Computed properties of HfZrCu2Si4 (P4mm)

The starting structure is that of ZrCuSi2 (P4/nmm), with 1/2 of the Zr replaced by Hf in one ordered arrangement.

We optimised the atoms and lattice with plane-wave PBE in VASP, keeping the symmetry. For comparison we relaxed it with the machine-learned potential PET-OMat-S.

Computing times, on virtual CPUs of a shared server
Method | k-points | One run
PBE (VASP) | 10×10×4 | 3 min on 2 CPUs
PET-OMat-S | n/a | under 1 s on 1 CPU
One run is the wall time to compute the 8-atom cell from scratch, at fixed geometry with those k-points, plus any analysis of its bands, orbitals and charges, which differs between methods.

The density of states is a broadened average over interpolated bands, and can be 20% or more from the value at the Fermi level itself.

The crystal is tetragonal (P4mm). Its primitive cell in extended XYZ format, in Å:
8
Lattice="-3.6999 0 0 0 -3.6999 0 0 0 9.0357" pbc="T T T"
Si 0 0 1.577
Si -1.85 -1.85 7.489
Si -1.85 0 4.497
Si 0 -1.85 4.497
Cu 0 -1.85 0.015
Cu -1.85 0 0.015
Zr 0 0 6.624
Hf -1.85 -1.85 2.394

Formation energy (eV/atom): PBE gives −0.502, PET-OMat-S gives −0.488
Volume per atom (Å³): PBE gives 15.46, PET-OMat-S gives 15.40
Bulk modulus (GPa): PET-OMat-S gives 128
Density of states at E_F (states/eV per atom): PBE gives 0.40

It has no band gap in PBE, and the states at the Fermi level are mainly Zr d, Hf d, Si p and Cu d.

At 0 K, PET-OMat-S finds no imaginary vibration in a supercell of 32 atoms.